SnHg4S2Te3 (Cm)

This crystal was derived from SnGe4S2Te3 (Cm; itself made from GeTe by substitution) by replacing Ge by Hg.

Structure relaxed by PBEsol in our DFT code. Relaxed separately: r2SCAN (our DFT code) and r2SCAN-L (VASP).

Computing times, on virtual CPUs of a shared AMD EPYC server
Method | k-points | One run
PBEsol (our DFT code) | 8×8×2 | 91 s on 1 CPU
r2SCAN (our DFT code) | 8×8×2 | 95 s on 1 CPU
r2SCAN-L (VASP) | 8×8×2 | not given
HSE06 (VASP) | 5×5×1 | not given
One run is the wall time to compute the 10-atom cell from scratch, at fixed geometry with those k-points, plus any analysis of its bands, orbitals and charges, which differs between methods.

An atom moved by 1.4 Å as the cell relaxed, so its bonds may not be those that it was built with. A machine-learned potential finds that this structure, once disturbed, distorts and gains at least 33 meV per atom. The formation energy's elemental references include the S8 molecule. r2SCAN-L is an orbital-free form of r2SCAN, which takes the density's Laplacian in place of the kinetic energy density. The density of states is a broadened average over interpolated bands, and can be 20% or more from the value at the Fermi level itself.

The crystal is monoclinic, Cm (No. 8), with a = 7.558 Å, b = 4.141 Å, c = 17.215 Å, β = 92.6°. Its sites are S 2a (0.484, 0, 0.9223), 2a (0.159, 0, 0.7124); Hg 2a (0.828, 0, 0.9844), 2a (0.558, 0, 0.7871), 2a (0.241, 0, 0.3955), 2a (0.550, 0, 0.1913); Sn 2a (0.869, 0, 0.6168); Te 2a (0.510, 0, 0.5126), 2a (0.936, 0, 0.3009), 2a (0.218, 0, 0.0976).

Property | Method and value
Formation energy (eV/atom) | PBEsol gives −0.125, r2SCAN gives −0.141, r2SCAN-L gives −0.105
Volume per atom (Å³) | PBEsol gives 26.91, r2SCAN gives 28.94, r2SCAN-L gives 29.47
Density of states at E_F (states/eV per atom) | PBEsol gives 0.19, r2SCAN gives 0.14, r2SCAN-L gives 0.15
Highest phonon at Γ (cm⁻¹) | PBEsol gives 292, r2SCAN gives 295

It has no band gap in PBEsol. The machine-learned potential SevenNet-0 has no result, as it relaxes the crystal to another structure.

At 0 K, PBEsol finds it unstable, with imaginary vibration at the zone centre (down to 50i cm⁻¹).